Sr2CuSi (Amm2)

The starting structure is a calculated one from the Alexandria database (agm004008872).

We optimised the atoms and lattice with plane-wave r2SCAN in our DFT code, keeping the symmetry. For comparison we relaxed it with PBEsol (our DFT code).

Computing times, on virtual CPUs of a shared AMD EPYC server
Method | k-points | One run
r2SCAN (our DFT code) | 8×8×8 | 83 s on 1 CPU
PBEsol (our DFT code) | 8×8×8 | 47 s on 1 CPU
LAK (VASP) | 8×8×8 | not given
HSE06 (our DFT code) | 7×7×7 | 63 s on 4 CPUs
One run is the wall time to compute the 4-atom cell from scratch, at fixed geometry with those k-points, plus any analysis of its bands, orbitals and charges, which differs between methods.

The plasma energy is the unscreened one, from the bands' slopes on the Fermi surface, which was sampled on a fine grid of its own, and not on the k-mesh. It is not the plasmon's energy, which is shifted by transitions between bands. Among metals that have been measured, Drude fits to optical data mostly come within 10% of such values for simple and noble metals. They are up to about 40% lower for transition metals and their compounds, and lower still for strongly correlated ones. The mean over directions is a root mean square. The resistivity is only the part that phonons cause in a perfect, ordered crystal, by the Boltzmann equation with harmonic phonons and no thermal expansion. In tests, half of 74 compounds measured 1.1 to 2 times r2SCAN's value, or 1.2 to 2.1 times PBEsol's, in part from their defects. A quarter measured more, carbides often several times as much, and a few about a third less than was computed. The mean over directions is the inverse of the mean conductivity, and is near a polycrystal's value.

The crystal is orthorhombic (Amm2). Its primitive cell in JSON:
{"lattice_angstrom": [[4.3935, 0.0, 0.0], [0.0, 2.4242, 5.2823], [0.0, -2.4242, 5.2823]], "species": ["Si", "Cu", "Sr", "Sr"], "fractional": [[0.5, 0.3993, 0.3993], [0.0, 0.3167, 0.3167], [0.0, 0.0005, 0.0005], [0.5, 0.7089, 0.7089]]}

Property | Method and value
Formation energy (eV/atom) | r2SCAN gives −0.301, PBEsol gives −0.270
Volume per atom (Å³) | r2SCAN gives 28.13, PBEsol gives 27.14
Resistivity from phonons at 300 K (mean over directions), in μΩ cm | r2SCAN gives 49.6, PBEsol gives 42.2
Drude plasma energy (mean over directions), in eV | r2SCAN gives 2.88, PBEsol gives 2.97

It has no band gap in r2SCAN. It has none in HSE06 either.

At 0 K, r2SCAN finds no imaginary vibration in a supercell of 108 atoms.